Relaxed structures: NiF2

One point defect at a time was put into NiF2: F vacancy; F interstitial; H interstitial. The perfect cell has 24 atoms. Its lattice was held, and the atoms relaxed.

A neutral F vacancy in NiF2 (P42/mnm), 24-atom cell, spin-polarized, relaxed in PBE (VASP):
{"group": "Imm2", "cell": {"a": 6.667, "b": 12.377, "c": 6.667}, "sites": [["F", "2a", 0, 0, 0.6826], ["F", "2b", 0, 0.5, 0.3041], ["F", "2b", 0, 0.5, 0.698], ["F", "4d", 0, 0.2501, 0.3044], ["F", "4d", 0, 0.2546, 0.7026], ["F", "8e", 0.1944, 0.123, 0.0053], ["F", "8e", 0.1998, 0.3768, 0.9968], ["Ni", "2a", 0, 0, 0.9867], ["Ni", "2b", 0, 0.5, 0.0007], ["Ni", "4d", 0, 0.1238, 0.4975], ["Ni", "4d", 0, 0.2512, 0.0014], ["Ni", "4d", 0, 0.3752, 0.5024]]}

A neutral F interstitial in NiF2 (P42/mnm), 24-atom cell, spin-polarized, relaxed in PBE (VASP):
25
Lattice="-4.7142 4.7142 0 -4.7142 -4.7142 0 4.7142 0 6.1887" pbc="T T T"
F -6.123 -1.363 0.044
Ni -0.054 0.003 0.036
F -3.287 -3.305 0.067
F -5.227 1.704 0.803
Ni -2.213 -2.514 1.569
F -3.879 -0.843 1.566
F -0.948 0.938 1.566
Ni -2.367 2.36 1.567
F -3.811 3.802 1.567
F -6.422 0.501 2.324
F -1.418 -1.438 3.066
Ni -0.013 0.044 3.097
F -3.359 1.401 3.089
F -3.557 -3.026 3.216
Ni -4.791 -0.066 3.161
F -1.358 3.051 3.198
Ni -2.325 -2.3 4.646
F 0.865 -0.97 4.603
F -1.024 0.836 4.619
F -0.845 -3.699 4.701
F -3.752 -0.875 4.718
Ni -2.423 2.318 4.677
F 3.016 -1.163 6.102
F 1.653 1.352 6.125
Ni 0.056 0.071 6.161

A neutral H interstitial in NiF2 (P42/mnm), 24-atom cell, spin-polarized, relaxed in PBE (VASP):
25
Lattice="-4.7142 4.7142 0 -4.7142 -4.7142 0 4.7142 0 6.1887" pbc="T T T"
F -3.34 1.562 0.017
F -5.972 3.224 0.019
Ni -2.384 -2.182 1.547
F -3.691 -0.688 1.547
H -7.011 0.042 1.547
F -6.067 0.691 1.547
F -0.912 0.769 1.547
Ni -2.221 2.262 1.547
F -3.273 4.089 1.547
F -3.37 -3.085 3.099
F -1.258 -1.49 3.076
Ni -4.65 0.015 3.147
Ni 0.056 0.057 3.14
F -3.34 1.562 3.077
F -1.231 3.162 3.097
F -1.009 -3.857 4.603
Ni -2.298 -2.321 4.643
F 1.132 -0.786 4.592
Ni -2.298 2.393 4.64
F -3.583 -0.786 4.691
F -1.009 0.858 4.68
Ni 0.064 0.014 6.136
Ni -4.659 0.057 6.143
F 1.344 -3.085 6.184
F -1.231 -1.552 6.186
